Relaxed structures: Mo2SSe3

Sheets with different numbers of (001) layers were taken from layered Mo2SSe3, stacked as in the bulk. Indices refer to the conventional cell of the ordered crystal (P21/m). On the hexagonal axes of the simpler crystal in which S and Se aren't told apart, (001) is of the type {0001}. Each sheet stands free in vacuum, and its atoms and in-plane lattice relaxed.

Mo2SSe3 (P21/m), relaxed in PBE+D3(BJ) (GPAW):
{"group": "P2_1/m", "cell": {"a": 5.613, "b": 3.243, "c": 12.602, "beta": 90.44}, "sites": [["Mo", "2e", 0.0756, 0.75, 0.2462], ["Mo", "2e", 0.4178, 0.75, 0.7541], ["S", "2e", 0.0892, 0.75, 0.8748], ["Se", "2e", 0.0852, 0.75, 0.6184], ["Se", "2e", 0.4088, 0.75, 0.1125], ["Se", "2e", 0.4143, 0.75, 0.3791]]}

A sheet of Mo2SSe3 (P21/m), 1 layer, relaxed in PBE+D3(BJ) (GPAW):
6
Lattice="5.6201 0 0 0 3.2474 0 0 0 16.396" pbc="T T F"
Se 2.289 2.436 6.495
S 5.103 0.812 6.667
Mo 3.244 0.812 8.185
Mo 0.401 2.436 8.187
Se 5.103 0.812 9.897
Se 2.29 2.436 9.863

A sheet of Mo2SSe3 (P21/m), 2 layers, relaxed in PBE+D3(BJ) (GPAW):
12
Lattice="5.6155 0 0 0 3.2449 0 0 0 22.7796" pbc="T T F"
Se 2.287 2.434 6.486
S 5.098 0.811 6.657
Mo 3.241 0.811 8.176
Mo 0.401 2.434 8.178
Se 5.098 0.811 9.886
Se 2.288 2.434 9.855
Se 3.227 0.811 12.925
Se 0.416 2.434 12.893
Mo 5.114 0.811 14.601
Mo 2.273 2.434 14.604
S 0.416 2.434 16.122
Se 3.228 0.811 16.293
